Relaxed structures: CaSn2N2

In CaSn2N2, every Ca atom was replaced by Sr or Ba. Each began in the structure of CaSn2N2, and the atoms and the lattice relaxed within its symmetry.

CaSn2N2 (R-3m), relaxed in rev-vdW-DF2 (Quantum ESPRESSO):
{"group": "R-3m", "cell": {"a": 3.377, "c": 27.82}, "sites": [["Ca", "3a", 0, 0, 0], ["N", "6c", 0, 0, 0.3877], ["Sn", "6c", 0, 0, 0.2339]]}

CaSn2N2 (R-3m), relaxed in optB86b-vdW (VASP):
{"group": "R-3m", "cell": {"a": 3.367, "c": 27.754}, "sites": [["Ca", "3a", 0, 0, 0], ["N", "6c", 0, 0, 0.3878], ["Sn", "6c", 0, 0, 0.2335]]}

CaSn2N2 (R-3m), relaxed in vdW-DF2 (VASP):
{"group": "R-3m", "cell": {"a": 3.492, "c": 29.386}, "sites": [["Ca", "3a", 0, 0, 0], ["N", "6c", 0, 0, 0.3856], ["Sn", "6c", 0, 0, 0.2376]]}

CaSn2N2 (R-3m), relaxed in LDA (SIESTA):
{"group": "R-3m", "cell": {"a": 3.338, "c": 27.283}, "sites": [["Ca", "3a", 0, 0, 0], ["N", "6c", 0, 0, 0.3876], ["Sn", "6c", 0, 0, 0.233]]}

SrSn2N2 (R-3m), relaxed in rev-vdW-DF2 (Quantum ESPRESSO) (doubtful: two programs disagree under rev-vdW-DF2):
{"group": "R-3m", "cell": {"a": 3.479, "c": 27.646}, "sites": [["N", "6c", 0, 0, 0.3936], ["Sn", "6c", 0, 0, 0.2288], ["Sr", "3a", 0, 0, 0]]}

SrSn2N2 (R-3m), relaxed in optB86b-vdW (VASP):
{"group": "R-3m", "cell": {"a": 3.479, "c": 27.222}, "sites": [["N", "6c", 0, 0, 0.3948], ["Sn", "6c", 0, 0, 0.2271], ["Sr", "3a", 0, 0, 0]]}

SrSn2N2 (R-3m), relaxed in vdW-DF2 (VASP):
{"group": "R-3m", "cell": {"a": 3.6, "c": 29.581}, "sites": [["N", "6c", 0, 0, 0.3906], ["Sn", "6c", 0, 0, 0.2338], ["Sr", "3a", 0, 0, 0]]}

SrSn2N2 (R-3m), relaxed in LDA (SIESTA) (doubtful: it relaxed to a cell whose proportions differ from the given one's by over 8%):
{"group": "R-3m", "cell": {"a": 3.485, "c": 25.62}, "sites": [["N", "6c", 0, 0, 0.3969], ["Sn", "6c", 0, 0, 0.223], ["Sr", "3a", 0, 0, 0]]}

BaSn2N2 (R-3m), relaxed in rev-vdW-DF2 (Quantum ESPRESSO):
{"group": "R-3m", "cell": {"a": 3.609, "c": 26.805}, "sites": [["Ba", "3a", 0, 0, 0], ["N", "6c", 0, 0, 0.4024], ["Sn", "6c", 0, 0, 0.2207]]}

BaSn2N2 (R-3m), relaxed in optB86b-vdW (VASP):
{"group": "R-3m", "cell": {"a": 3.595, "c": 26.517}, "sites": [["Ba", "3a", 0, 0, 0], ["N", "6c", 0, 0, 0.4026], ["Sn", "6c", 0, 0, 0.2199]]}

BaSn2N2 (R-3m), relaxed in vdW-DF2 (VASP) (doubtful: it relaxed to a cell whose proportions differ from the given one's by over 8%):
{"group": "R-3m", "cell": {"a": 3.709, "c": 29.657}, "sites": [["Ba", "3a", 0, 0, 0], ["N", "6c", 0, 0, 0.3964], ["Sn", "6c", 0, 0, 0.2291]]}

BaSn2N2 (R-3m), relaxed in LDA (SIESTA):
{"group": "R-3m", "cell": {"a": 3.599, "c": 25.471}, "sites": [["Ba", "3a", 0, 0, 0], ["N", "6c", 0, 0, 0.4044], ["Sn", "6c", 0, 0, 0.2174]]}

SrSn2N2 (R-3m), held on the lattice of CaSn2N2, relaxed in r2SCAN+D3(BJ) (VASP):
{"group": "R-3m", "cell": {"a": 3.347, "c": 28.122}, "sites": [["N", "6c", 0, 0, 0.3938], ["Sn", "6c", 0, 0, 0.2294], ["Sr", "3a", 0, 0, 0]]}

SrSn2N2 (R-3m), held on the lattice of CaSn2N2, relaxed in rev-vdW-DF2 (Quantum ESPRESSO):
{"group": "R-3m", "cell": {"a": 3.377, "c": 27.837}, "sites": [["N", "6c", 0, 0, 0.3937], ["Sn", "6c", 0, 0, 0.2285], ["Sr", "3a", 0, 0, 0]]}

SrSn2N2 (R-3m), held on the lattice of CaSn2N2, relaxed in optB86b-vdW (VASP):
{"group": "R-3m", "cell": {"a": 3.367, "c": 27.703}, "sites": [["N", "6c", 0, 0, 0.3943], ["Sn", "6c", 0, 0, 0.2276], ["Sr", "3a", 0, 0, 0]]}

SrSn2N2 (R-3m), held on the lattice of CaSn2N2, relaxed in vdW-DF2 (VASP):
{"group": "R-3m", "cell": {"a": 3.493, "c": 29.383}, "sites": [["N", "6c", 0, 0, 0.3915], ["Sn", "6c", 0, 0, 0.2321], ["Sr", "3a", 0, 0, 0]]}

SrSn2N2 (R-3m), held on the lattice of CaSn2N2, relaxed in LDA (SIESTA):
{"group": "R-3m", "cell": {"a": 3.339, "c": 27.21}, "sites": [["N", "6c", 0, 0, 0.394], ["Sn", "6c", 0, 0, 0.2271], ["Sr", "3a", 0, 0, 0]]}
